Crystal record: Hf3IrAl3Si2 (P-62m)

The starting structure is a calculated one from the Alexandria database (agm002368357).

Our DFT code relaxed the cell in r2SCAN, with our DFT code's soft PAW datasets, plane waves to 500 eV, Gaussian smearing of 0.1 eV. A copy was also relaxed with PBEsol (our DFT code).

Computing times, on virtual CPUs of a shared AMD EPYC server
Method | k-points | One run
r2SCAN (our DFT code) | 6×6×8 | 69 s on 1 CPU
PBEsol (our DFT code) | 6×6×8 | 38 s on 1 CPU
TPSS (VASP) | 6×6×8 | not given
SCAN+rVV10 (VASP) | 6×6×8 | not given
HSE06 (our DFT code) | 6×6×8 | 67 s on 6 CPUs
HISS (our DFT code) | 6×6×8 | 60 s on 6 CPUs
One run is the wall time to compute the 9-atom cell from scratch, at fixed geometry with those k-points, plus any analysis of its bands, orbitals and charges, which differs between methods.

The resistivity is only the part that phonons cause in a perfect, ordered crystal, by the Boltzmann equation with harmonic phonons and no thermal expansion. In tests, half of 74 compounds measured 1.1 to 2 times r2SCAN's value, or 1.2 to 2.1 times PBEsol's, in part from their defects. A quarter measured more, carbides often several times as much, and a few about a third less than was computed. Spin-orbit coupling is left out, and can matter with Hf or Ir: in tests with Ta, W, Re, Ir and Pt, leaving it out put the resistivity 4 to 36% low. With a mean free path under about 3 nm a real metal's resistivity begins to saturate. That is left out, and may be why PBEsol puts titanium's and vanadium's about 25% high. Vanadium's is 60% high in r2SCAN, which makes its coupling too strong. The mean over directions is the inverse of the mean conductivity, and is near a polycrystal's value.

The crystal is hexagonal (P-62m). Its primitive cell in JSON:
{"lattice_angstrom": [[6.5501, 0.0, 0.0], [-3.275, 5.6725, 0.0], [0.0, 0.0, 3.9835]], "species": ["Al", "Al", "Al", "Si", "Si", "Hf", "Hf", "Hf", "Ir"], "fractional": [[0.7595, 0.0, 0.5], [0.2405, 0.2405, 0.5], [0.0, 0.7595, 0.5], [0.3333, 0.6667, 0.5], [0.6667, 0.3333, 0.5], [0.4274, 0.0, 0.0], [0.5726, 0.5726, 0.0], [0.0, 0.4274, 0.0], [0.0, 0.0, 0.0]]}

Method | Formation energy (eV/atom) | Volume per atom (Å³) | Resistivity from phonons at 300 K (mean over directions), in μΩ cm | Bulk modulus (GPa)
r2SCAN | −0.761 | 16.45 | 131 | n/a
PBEsol | −0.739 | 16.28 | 128 | 155

It has no band gap in r2SCAN, and the states at the Fermi level are mainly Hf d. It has none in HSE06 or HISS either.

At 0 K, r2SCAN finds no imaginary vibration in a supercell of 108 atoms.